Trigonal CoCO3 from first principles

The starting structure is Materials Project mp-21434.

VASP relaxed the atoms and the lattice in PBE+U, with PBE PAW potentials (C, O, Co), a 520 eV cutoff, Gaussian smearing of 0.05 eV, U = 3.32 eV on Co d and 6×6×6 k-points along the computed cell's own vectors. r2SCAN was run once at that geometry, with no U, from the same starting spins. The spins are collinear and spin–orbit coupling is left out, so no moment has an orbital part. An atom's moment is the part within a sphere round it, so the atoms' moments needn't add up to the cell's. In a test, such moments on V to Ni lay typically 0.2 to 0.4 μB from measured ordered moments. In a test, a search of spin orders like the one below ended with antiparallel spins for three in four known antiferromagnets, and with parallel ones for seven in eight ferromagnets.

Computing times, on virtual CPUs of a shared server
Method | k-points | Work | Runs | Total CPU time
PBE+U (VASP) | 6×6×6 | 1 cell of 10 atoms, relaxed | 8 | 56 min
r2SCAN (VASP) | 6×6×6 | 1 cell of 10 atoms, fixed geometry | 1 | 10 min
A total includes any relaxation, mostly from another method's geometry, and further runs for band edges, spin states, other properties or references, whose cells and meshes can differ.

The PBE+U formation energy is against the pure elements, each relaxed by the same method but with no U on Co. It includes the fitted corrections of Wang et al. (2021) that the Materials Project uses: −0.687 eV for each O and −1.638 eV for each Co. In a test on known compounds, such values lay typically 0.05 eV per atom from measured enthalpies, and over 0.18 in one case of ten. It doesn't show whether the crystal is stable against other compounds.

Net spin moment of the 10-atom cell: PBE+U gives 0.00 μB, r2SCAN gives 0.00 μB
Formation energy: PBE+U gives −1.678 eV/atom
Volume: PBE+U gives 9.64 Å³ per atom

In PBE+U the state given has antiparallel spins that cancel, and a gap at the computed k-points. Its spins started with sizes of 4 μB on Co. The crystal was first relaxed from a start with parallel spins, and two other patterns of signs were then tried at that geometry. The lower lay 11 meV per atom of Co below the first state, so it was relaxed in its turn and is the one given. The first had parallel spins, with a net moment of 6.00 μB for this cell. An order that wasn't tried may lie lower. The relaxation kept the symmetry of the atoms and their starting spins. Any distortions of under 0.02 Å were then averaged out.

The crystal is trigonal (R-3c). Its 10-atom cell in JSON:
{"lattice_angstrom": [[2.3532, 1.3586, 5.0246], [-2.3532, 1.3586, 5.0246], [0.0, -2.7172, 5.0246]], "species": ["C", "C", "O", "O", "O", "O", "O", "O", "Co", "Co"], "fractional": [[0.75, 0.75, 0.75], [0.25, 0.25, 0.25], [0.75, 0.4741, 0.0259], [0.4741, 0.0259, 0.75], [0.9741, 0.25, 0.5259], [0.0259, 0.75, 0.4741], [0.25, 0.5259, 0.9741], [0.5259, 0.9741, 0.25], [0.5, 0.5, 0.5], [0.0, 0.0, 0.0]]}

Spin moments in μB, in the same order of atoms:
PBE+U: 0.00 0.00 0.00 0.00 0.00 0.00 0.00 0.00 2.74 −2.74
r2SCAN: 0.00 0.00 0.00 0.00 0.00 0.00 0.00 0.00 2.71 −2.71

The measured lattice constant a is 4.66 Å (Zhang et al., 1999; the middle of 4 reports), while PBE+U gives 4.706 Å. The measured lattice constant c is 14.958 Å (Crystallography Open Database entry 9000101, 1961; the middle of 4 reports), while PBE+U gives 15.074 Å. The measured formation enthalpy is −1.498 eV/atom at 298 K (quoted by Wikipedia, n.d.; it is an enthalpy at finite temperature), while PBE+U gives −1.678 eV/atom.